Computed properties of BiSbSe2Te (C2/m)

The starting structure is that of Sb2Se2Te (R-3m), with 1/2 of the Sb replaced by Bi in one ordered arrangement.

We optimised the atoms and lattice with plane-wave PBE+D3(BJ) in VASP, keeping the symmetry. For comparison we relaxed it with the machine-learned potential SevenNet-0+D3(BJ).

Computing times, on virtual CPUs of a shared server
Method | k-points | One run
PBE+D3(BJ) (VASP) | 6×4×6 | 5.4 min on 2 CPUs
SevenNet-0+D3(BJ) | n/a | under 1 s on 1 CPU
One run is the wall time to compute the 10-atom cell from scratch, at fixed geometry with those k-points, plus any analysis of its bands, orbitals and charges, which differs between methods.

Spin-orbit coupling is left out of the properties listed below, though the crystal holds Bi and Te.

data_BiSbSe2Te
_symmetry_space_group_name_H-M 'C2/m'
_symmetry_Int_Tables_number 12
_cell_length_a 19.358
_cell_length_b 4.167
_cell_length_c 7.234
_cell_angle_alpha 90
_cell_angle_beta 97.07
_cell_angle_gamma 90
loop_
_atom_site_label
_atom_site_fract_x
_atom_site_fract_y
_atom_site_fract_z
Se1 0.3127 0 0.0928
Se2 0.1868 0 0.3841
Sb1 0.6071 0 0.201
Te1 0 0 0
Te2 0 0.5 0.5
Bi1 0.1091 0 0.703

Bi has 3 Se at 2.87 to 2.90 and 3 Te at 3.19 Å; Sb has 3 Se at 2.78 to 2.82 and 3 Te at 3.16 to 3.17 Å.

Property | Method and value
Band gap (eV) | PBE+D3(BJ) gives 0.25
Formation energy (eV/atom) | PBE+D3(BJ) gives −0.254, SevenNet-0+D3(BJ) gives −0.289
Volume per atom (Å³) | PBE+D3(BJ) gives 28.96, SevenNet-0+D3(BJ) gives 28.94
Bulk modulus (GPa) | SevenNet-0+D3(BJ) gives 44

The PBE+D3(BJ) gap is so narrow that the bands may be crossed or inverted.

The measured band gap is 0.3 eV at 77 K (Xu et al., 2014; one of 2 reports; on samples of about this composition whose sites are disordered), while PBE+D3(BJ) gives 0.25 eV.

At 0 K, SevenNet-0+D3(BJ) finds no imaginary vibration in a supercell of 80 atoms.